Crystal record: Cu2InGaO4 (P-3m1)

This crystal was modelled from Cu2InAlO4 (P-3m1; itself made from CuInO2 by substitution) by replacing Al by Ga.

How was it computed?
VASP relaxed the cell in PBE, with PBE PAW potentials (O, Cu, Ga_d, In_d), a 520 eV cutoff, Gaussian smearing of 0.02 eV. That geometry also served for the hybrid HSEsol (our DFT code). A copy was also relaxed with PBE+U+D3(BJ) (our DFT code; an effective U of 7 eV on Cu d (orthogonalised atomic orbitals)) and the machine-learned potential MACE-MPA-0.

Computing times, on virtual CPUs of a shared Intel Xeon (Granite Rapids) server
Method | k-points | One run
PBE (VASP) | 10×10×2 | not given
PBE+U+D3(BJ) (our DFT code) | 10×10×2 | 15 s on 1 CPU
r2SCAN (our DFT code) | 10×10×2 | 19 s on 1 CPU
HSEsol (our DFT code) | 6×6×1 | 1.7 min on 1 CPU
MACE-MPA-0 | n/a | under 1 s on 1 CPU
One run is the wall time to compute the 8-atom cell from scratch, at fixed geometry with those k-points, plus any analysis of its bands, orbitals and charges, which differs between methods.

Where are the atoms?
The crystal is trigonal (P-3m1). Its primitive cell in POSCAR format:
Cu2InGaO4
1.0
3.1895 0 0
-1.5948 2.7622 0
0 0 11.675
O Ga Cu In
4 1 2 1
Direct
0.3333 0.6667 0.0987
0.6667 0.3333 0.5824
0.3333 0.6667 0.4176
0.6667 0.3333 0.9013
0 0 0.5
0.6667 0.3333 0.742
0.3333 0.6667 0.258
0 0 0

In has 6 O at 2.17 Å; Ga has 6 O at 2.08 Å.

What does the calculation predict?
Property | PBE | HSEsol | PBE+U+D3(BJ) | MACE-MPA-0
Band gap (eV) | 0.33 | 1.58 | 1.14 | n/a
Formation energy (eV/atom) | −1.185 | n/a | n/a | −1.330
Volume per atom (Å³) | 12.86 | n/a | 12.61 | 12.95
Bulk modulus (GPa) | 130 | n/a | 131 | 129
Harmonic-mean electron mass (m_e) | 0.446 | n/a | 0.317 | n/a
Shear modulus (GPa) | 42 | n/a | 37 | 44

In PBE the gap is indirect; the valence edge is mainly Cu d; the conduction edge is mainly Cu d and O s.

What is known of its stability?
At 0 K, PBE finds no imaginary vibration at the zone centre.